Relaxed structures: Sr3As2

Films of Sr3As2 with (100) faces were cut to different thicknesses. Each has the bulk's composition, and bare surfaces. The in-plane lattice was held at the bulk's, and all atoms relaxed.

Sr3As2 (Immm), relaxed in r2SCAN:
{"group": "Immm", "cell": {"a": 4.614, "b": 6.001, "c": 14.592}, "sites": [["As", "4j", 0, 0.5, 0.3515], ["Sr", "2a", 0, 0, 0], ["Sr", "4i", 0, 0, 0.2899]]}

The (100) surface of Sr3As2 (Immm), 6.8 Å film, relaxed in r2SCAN:
15
Lattice="14.5917 0 0 0 6.0013 0 0 0 17.5504" pbc="T T F"
Sr 2.719 3.001 6.413
Sr 11.873 3.001 6.413
As 2.241 0 6.503
As 12.35 0 6.503
Sr 7.296 3.001 6.886
Sr 0 0 8.775
Sr 4.201 0 8.775
Sr 10.391 0 8.775
As 5.046 3.001 8.775
As 9.546 3.001 8.775
Sr 7.296 3.001 10.665
As 2.241 0 11.047
As 12.35 0 11.047
Sr 2.719 3.001 11.138
Sr 11.873 3.001 11.138

The (100) surface of Sr3As2 (Immm), 9.1 Å film, relaxed in r2SCAN:
20
Lattice="14.5917 0 0 0 6.0013 0 0 0 19.8256" pbc="T T F"
Sr 2.75 3.001 6.434
Sr 11.842 3.001 6.434
As 2.219 0 6.595
As 12.372 0 6.595
Sr 7.296 3.001 6.872
As 5.051 3.001 8.648
As 9.541 3.001 8.648
Sr 0 0 8.704
Sr 4.268 0 8.763
Sr 10.323 0 8.763
Sr 3.028 3.001 11.063
Sr 7.296 3.001 11.121
Sr 11.564 3.001 11.063
As 2.245 0 11.178
As 12.347 0 11.178
Sr 0 0 12.953
As 5.076 3.001 13.231
As 9.515 3.001 13.231
Sr 4.546 0 13.391
Sr 10.046 0 13.391

The (100) surface of Sr3As2 (Immm), 11.4 Å film, relaxed in r2SCAN:
25
Lattice="14.5917 0 0 0 6.0013 0 0 0 22.1008" pbc="T T F"
Sr 2.779 3.001 6.381
Sr 11.813 3.001 6.381
As 2.249 0 6.483
As 12.343 0 6.483
Sr 7.296 3.001 6.932
Sr 0 0 8.665
Sr 4.196 0 8.743
Sr 10.396 0 8.743
As 5.055 3.001 8.74
As 9.537 3.001 8.74
As 2.143 0 11.05
As 12.448 0 11.05
Sr 2.926 3.001 11.05
Sr 7.296 3.001 11.05
Sr 11.666 3.001 11.05
Sr 0 0 13.436
Sr 4.196 0 13.357
Sr 10.396 0 13.357
As 5.055 3.001 13.361
As 9.537 3.001 13.361
Sr 7.296 3.001 15.169
As 2.249 0 15.618
As 12.343 0 15.618
Sr 2.779 3.001 15.72
Sr 11.813 3.001 15.72

The (100) surface of Sr3As2 (Immm), 13.7 Å film, relaxed in r2SCAN:
30
Lattice="14.5917 0 0 0 6.0013 0 0 0 24.376" pbc="T T F"
Sr 2.75 3.001 6.38
Sr 11.842 3.001 6.38
As 2.207 0 6.514
As 12.384 0 6.514
Sr 7.296 3.001 6.879
Sr 0 0 8.71
Sr 4.198 0 8.731
Sr 10.394 0 8.731
As 5.047 3.001 8.663
As 9.544 3.001 8.663
Sr 3 3.001 11.035
Sr 11.592 3.001 11.035
As 2.17 0 11.109
As 12.422 0 11.109
Sr 7.296 3.001 11.063
Sr 0 0 13.313
Sr 4.296 0 13.341
Sr 10.296 0 13.341
As 5.126 3.001 13.267
As 9.466 3.001 13.267
Sr 3.098 3.001 15.645
Sr 11.494 3.001 15.645
As 2.248 0 15.713
As 12.343 0 15.713
Sr 7.296 3.001 15.666
Sr 0 0 17.497
As 5.088 3.001 17.862
As 9.503 3.001 17.862
Sr 4.546 0 17.996
Sr 10.046 0 17.996
